Relaxed structures: Sr2CdO3

In Sr2CdO3, every Sr atom was replaced by Ba or Pb. Each began in the structure of Sr2CdO3, and the atoms and the lattice relaxed within its symmetry.

Sr2CdO3 (I4/mmm), relaxed in r2SCAN (VASP):
{"group": "I4/mmm", "cell": {"a": 3.584, "c": 14.875}, "sites": [["Cd", "2a", 0, 0, 0], ["O", "2b", 0, 0, 0.5], ["O", "4e", 0, 0, 0.16], ["Sr", "4e", 0, 0, 0.339]]}

Sr2CdO3 (I4/mmm), relaxed in PBEsol (VASP):
{"group": "I4/mmm", "cell": {"a": 3.564, "c": 14.778}, "sites": [["Cd", "2a", 0, 0, 0], ["O", "2b", 0, 0, 0.5], ["O", "4e", 0, 0, 0.1605], ["Sr", "4e", 0, 0, 0.3392]]}

Sr2CdO3 (I4/mmm), relaxed in vdW-DF-C09 (SIESTA):
{"group": "I4/mmm", "cell": {"a": 3.548, "c": 14.772}, "sites": [["Cd", "2a", 0, 0, 0], ["O", "2b", 0, 0, 0.5], ["O", "4e", 0, 0, 0.1612], ["Sr", "4e", 0, 0, 0.3385]]}

Ba2CdO3 (I4/mmm), unstable to distortion according to a learned potential, relaxed in PBEsol (VASP):
{"group": "I4/mmm", "cell": {"a": 3.799, "c": 15.352}, "sites": [["Ba", "4e", 0, 0, 0.3441], ["Cd", "2a", 0, 0, 0], ["O", "2b", 0, 0, 0.5], ["O", "4e", 0, 0, 0.1455]]}

Ba2CdO3 (I4/mmm), unstable to distortion according to a learned potential, relaxed in HSE06 (VASP):
{"group": "I4/mmm", "cell": {"a": 3.827, "c": 15.535}, "sites": [["Ba", "4e", 0, 0, 0.3454], ["Cd", "2a", 0, 0, 0], ["O", "2b", 0, 0, 0.5], ["O", "4e", 0, 0, 0.1439]]}

Ba2CdO3 (I4/mmm), unstable to distortion according to a learned potential, relaxed in vdW-DF-C09 (SIESTA):
{"group": "I4/mmm", "cell": {"a": 3.787, "c": 15.386}, "sites": [["Ba", "4e", 0, 0, 0.3423], ["Cd", "2a", 0, 0, 0], ["O", "2b", 0, 0, 0.5], ["O", "4e", 0, 0, 0.1474]]}

Pb2CdO3 (I4/mmm), unstable to distortion according to a learned potential, relaxed in PBEsol (VASP):
{"group": "I4/mmm", "cell": {"a": 3.549, "c": 15.922}, "sites": [["Cd", "2a", 0, 0, 0], ["O", "2b", 0, 0, 0.5], ["O", "4e", 0, 0, 0.135], ["Pb", "4e", 0, 0, 0.3495]]}

Pb2CdO3 (I4/mmm), unstable to distortion according to a learned potential, relaxed in HSE06 (VASP):
{"group": "I4/mmm", "cell": {"a": 3.561, "c": 16.764}, "sites": [["Cd", "2a", 0, 0, 0], ["O", "2b", 0, 0, 0.5], ["O", "4e", 0, 0, 0.1277], ["Pb", "4e", 0, 0, 0.3573]]}

Pb2CdO3 (I4/mmm), unstable to distortion according to a learned potential, relaxed in vdW-DF-C09 (SIESTA):
{"group": "I4/mmm", "cell": {"a": 3.554, "c": 15.626}, "sites": [["Cd", "2a", 0, 0, 0], ["O", "2b", 0, 0, 0.5], ["O", "4e", 0, 0, 0.1392], ["Pb", "4e", 0, 0, 0.3448]]}

Ba2CdO3 (I4/mmm), held on the lattice of Sr2CdO3, relaxed in r2SCAN (VASP):
{"group": "I4/mmm", "cell": {"a": 3.584, "c": 14.875}, "sites": [["Ba", "4e", 0, 0, 0.3374], ["Cd", "2a", 0, 0, 0], ["O", "2b", 0, 0, 0.5], ["O", "4e", 0, 0, 0.1471]]}

Ba2CdO3 (I4/mmm), held on the lattice of Sr2CdO3, relaxed in PBEsol (VASP):
{"group": "I4/mmm", "cell": {"a": 3.564, "c": 14.778}, "sites": [["Ba", "4e", 0, 0, 0.3375], ["Cd", "2a", 0, 0, 0], ["O", "2b", 0, 0, 0.5], ["O", "4e", 0, 0, 0.1474]]}

Ba2CdO3 (I4/mmm), held on the lattice of Sr2CdO3, relaxed in HSE06 (VASP):
{"group": "I4/mmm", "cell": {"a": 3.582, "c": 14.856}, "sites": [["Ba", "4e", 0, 0, 0.338], ["Cd", "2a", 0, 0, 0], ["O", "2b", 0, 0, 0.5], ["O", "4e", 0, 0, 0.1476]]}

Ba2CdO3 (I4/mmm), held on the lattice of Sr2CdO3, relaxed in vdW-DF-C09 (SIESTA):
{"group": "I4/mmm", "cell": {"a": 3.548, "c": 14.77}, "sites": [["Ba", "4e", 0, 0, 0.3363], ["Cd", "2a", 0, 0, 0], ["O", "2b", 0, 0, 0.5], ["O", "4e", 0, 0, 0.1477]]}
